Monoclinic MgPbBr4 from first principles

The starting structure is a calculated one from the Alexandria database (agm003733914).

Method
The geometry is from HSE06+D3 (VASP, 450 eV cutoff) under symmetry constraints. Values from r2SCAN+D3(BJ) (our DFT code), the machine-learned potential MACE-MPA-0+D3(BJ) and r2SCAN+rVV10 (our DFT code) follow a separate relaxation.

Computing times, on virtual CPUs of a shared AMD EPYC server
Method | k-points | One run
HSE06+D3 (VASP) | 3×4×2 | not given
r2SCAN+D3(BJ) (our DFT code) | 4×6×3 | 32 s on 1 CPU
r2SCAN+rVV10 (our DFT code) | 4×6×3 | 22 s on 1 CPU
TASK (VASP) | 4×6×3 | not given
HISS (our DFT code) | 3×4×2 | 43 s on 1 CPU
MACE-MPA-0+D3(BJ) | n/a | under 1 s on 1 CPU
One run is the wall time to compute the 6-atom cell from scratch, at fixed geometry with those k-points, plus any analysis of its bands, orbitals and charges, which differs between methods. Semilocal runs correct the energies, forces and stresses of HSE06+D3 (VASP) and HISS (our DFT code) for a coarse k-mesh, and a single run's time leaves them out.

Spin-orbit coupling is left out of the properties listed below, though the crystal holds Pb. The formation energy's elemental references include the Br2 molecule. HSE06+D3 (VASP): In tests on layered crystals, this functional mostly had a layer's own lattice within 1%, but put the layers 2 to 3% too far apart. The HSE06+D3 k-mesh is coarse, which can put its gap about 0.05 eV off.

Structure
Monoclinic, P2/m (No. 10), with a = 6.439 Å, b = 4.061 Å, c = 7.361 Å, β = 92.4°
Mg 1f (0, 1/2, 1/2)
Br 2m (0.230, 0, 0.365), 2n (0.748, 1/2, 0.199)
Pb 1a (0, 0, 0)

Mg has 6 Br at 2.69 to 2.73 Å; Pb has 6 Br at 3.02 Å.

Properties
Property | Method and value
Band gap (eV) | HSE06+D3 gives 3.80, r2SCAN+D3(BJ) gives 3.34, r2SCAN+rVV10 gives 3.28
Formation energy (eV/atom) | r2SCAN+D3(BJ) gives −1.536, MACE-MPA-0+D3(BJ) gives −1.460, r2SCAN+rVV10 gives −1.545
Volume per atom (Å³) | HSE06+D3 gives 32.06, r2SCAN+D3(BJ) gives 31.03, MACE-MPA-0+D3(BJ) gives 31.42, r2SCAN+rVV10 gives 30.81
Bulk modulus (GPa) | MACE-MPA-0+D3(BJ) gives 16
Harmonic-mean electron mass (m_e) | HSE06+D3 gives 0.564
Harmonic-mean hole mass (m_e) | HSE06+D3 gives 0.87, r2SCAN+D3(BJ) gives 0.87, r2SCAN+rVV10 gives 0.85

In HSE06+D3 the gap is indirect; the valence edge is mainly Br p.

Stability
At 0 K, rVV10 in our DFT code finds no imaginary vibration at the zone centre.